Relaxed structures: V6MnRu

One point defect at a time was put into V6MnRu: V-on-Mn antisite; V-on-Ru antisite. The perfect cell has 32 atoms. Its lattice was held, and the atoms relaxed.

V6MnRu (Amm2), relaxed in r2SCAN:
{"group": "Amm2", "cell": {"a": 4.168, "b": 5.917, "c": 8.279}, "sites": [["Mn", "2a", 0, 0, 0.5057], ["Ru", "2b", 0.5, 0, 0.253], ["V", "2a", 0, 0, 0.9993], ["V", "2b", 0.5, 0, 0.7552], ["V", "4d", 0, 0.2466, 0.7529], ["V", "4e", 0.5, 0.2461, 0.5033]]}

V6MnRu (Amm2), relaxed in PBEsol:
{"group": "Amm2", "cell": {"a": 4.133, "b": 5.869, "c": 8.252}, "sites": [["Mn", "2a", 0, 0, 0.5053], ["Ru", "2b", 0.5, 0, 0.2535], ["V", "2a", 0, 0, 0.0004], ["V", "2b", 0.5, 0, 0.7541], ["V", "4d", 0, 0.2461, 0.7528], ["V", "4e", 0.5, 0.2469, 0.5034]]}

A neutral V-on-Mn antisite in V6MnRu (Amm2), 32-atom cell, relaxed in r2SCAN:
{"group": "Cmm2", "cell": {"a": 8.336, "b": 11.833, "c": 8.279}, "sites": [["Mn", "2b", 0, 0.5, 0.494], ["Mn", "4e", 0, 0.2501, 0.9945], ["Ru", "4c", 0.25, 0.25, 0.2461], ["Ru", "4d", 0.2495, 0.5, 0.7475], ["V", "2a", 0, 0, 0.0006], ["V", "2a", 0, 0, 0.4928], ["V", "2b", 0, 0.5, 0.0019], ["V", "4c", 0.25, 0.25, 0.7456], ["V", "4d", 0.2487, 0, 0.2455], ["V", "4e", 0, 0.1257, 0.2417], ["V", "4e", 0, 0.1283, 0.7513], ["V", "4e", 0, 0.2488, 0.5], ["V", "4e", 0, 0.3742, 0.7483], ["V", "4e", 0, 0.3773, 0.2463], ["V", "8f", 0.2462, 0.376, 0.497], ["V", "8f", 0.2486, 0.3728, 0.9966]]}

A neutral V-on-Mn antisite in V6MnRu (Amm2), 32-atom cell, relaxed in PBEsol:
{"group": "Cmm2", "cell": {"a": 8.266, "b": 11.738, "c": 8.252}, "sites": [["Mn", "2b", 0, 0.5, 0.4943], ["Mn", "4e", 0, 0.25, 0.995], ["Ru", "4c", 0.25, 0.25, 0.2458], ["Ru", "4d", 0.2494, 0.5, 0.7472], ["V", "2a", 0, 0, 0.4938], ["V", "2a", 0, 0, 0.9995], ["V", "2b", 0, 0.5, 0.0006], ["V", "4c", 0.25, 0.25, 0.7468], ["V", "4d", 0.2493, 0, 0.246], ["V", "4e", 0, 0.1251, 0.2426], ["V", "4e", 0, 0.1282, 0.7507], ["V", "4e", 0, 0.2496, 0.4991], ["V", "4e", 0, 0.3738, 0.7484], ["V", "4e", 0, 0.3774, 0.2463], ["V", "8f", 0.2468, 0.3757, 0.4969], ["V", "8f", 0.2488, 0.3732, 0.9965]]}

A neutral V-on-Ru antisite in V6MnRu (Amm2), 32-atom cell, relaxed in r2SCAN:
{"group": "Cmm2", "cell": {"a": 8.336, "b": 11.833, "c": 8.279}, "sites": [["Mn", "4c", 0.25, 0.25, 0.9949], ["Mn", "4d", 0.2487, 0.5, 0.4953], ["Ru", "2a", 0, 0, 0.747], ["Ru", "4e", 0, 0.2501, 0.2471], ["V", "2a", 0, 0, 0.244], ["V", "2b", 0, 0.5, 0.2441], ["V", "2b", 0, 0.5, 0.7497], ["V", "4c", 0.25, 0.25, 0.5006], ["V", "4d", 0.2483, 0.5, 0.9988], ["V", "4e", 0, 0.1225, 0.4963], ["V", "4e", 0, 0.1269, 0.997], ["V", "4e", 0, 0.2521, 0.7446], ["V", "4e", 0, 0.3724, 0.997], ["V", "4e", 0, 0.3778, 0.4969], ["V", "8f", 0.2496, 0.1237, 0.2471], ["V", "8f", 0.2499, 0.3742, 0.7466]]}

A neutral V-on-Ru antisite in V6MnRu (Amm2), 32-atom cell, relaxed in PBEsol:
{"group": "Cmm2", "cell": {"a": 8.266, "b": 11.738, "c": 8.252}, "sites": [["Mn", "4c", 0.25, 0.25, 0.9953], ["Mn", "4d", 0.2488, 0.5, 0.4957], ["Ru", "2a", 0, 0, 0.7466], ["Ru", "4e", 0, 0.2504, 0.2465], ["V", "2a", 0, 0, 0.2454], ["V", "2b", 0, 0.5, 0.2456], ["V", "2b", 0, 0.5, 0.7485], ["V", "4c", 0.25, 0.25, 0.4993], ["V", "4d", 0.2486, 0.5, 0.9981], ["V", "4e", 0, 0.123, 0.4962], ["V", "4e", 0, 0.1265, 0.9969], ["V", "4e", 0, 0.2512, 0.746], ["V", "4e", 0, 0.373, 0.9966], ["V", "4e", 0, 0.3774, 0.4971], ["V", "8f", 0.2495, 0.374, 0.7468], ["V", "8f", 0.2496, 0.1235, 0.2472]]}
